Relaxed structures: CuAuSn

One point defect at a time was put into CuAuSn: Au-on-Cu antisite; Au vacancy. The perfect cell has 30 atoms. Its lattice was held, and the atoms relaxed.

A neutral Au-on-Cu antisite in CuAuSn (I4/mmm), 30-atom cell, relaxed in PBEsol (VASP):
{"group": "C2/m", "cell": {"a": 12.898, "b": 12.794, "c": 9.12, "beta": 135.0}, "sites": [["Au", "2d", 0, 0.5, 0.5], ["Au", "4g", 0, 0.3742, 0], ["Au", "8j", 0.0999, 0.1277, 0.8032], ["Au", "8j", 0.2077, 0.3608, 0.605], ["Cu", "2c", 0, 0, 0.5], ["Cu", "4i", 0.1019, 0, 0.2965], ["Cu", "4i", 0.105, 0.5, 0.3109], ["Cu", "4i", 0.1968, 0, 0.1055], ["Cu", "4i", 0.1991, 0.5, 0.0929], ["Sn", "4g", 0, 0.1601, 0], ["Sn", "8j", 0.1003, 0.3408, 0.8039], ["Sn", "8j", 0.1987, 0.1509, 0.601]]}

A neutral Au vacancy in CuAuSn (I4/mmm), 30-atom cell, relaxed in PBEsol (VASP):
{"group": "I4", "cell": {"a": 9.12, "c": 12.794}, "sites": [["Au", "2a", 0, 0, 0.6707], ["Au", "8c", 0.0995, 0.6959, 0.4293], ["Au", "8c", 0.1051, 0.701, 0.1694], ["Cu", "4b", 0, 0.5, 0.2966], ["Cu", "8c", 0.0918, 0.1888, 0.2991], ["Cu", "8c", 0.0929, 0.1884, 0.8088], ["Sn", "2a", 0, 0, 0.1238], ["Sn", "2a", 0, 0, 0.4584], ["Sn", "8c", 0.0998, 0.6997, 0.6456], ["Sn", "8c", 0.1031, 0.7014, 0.9533]]}
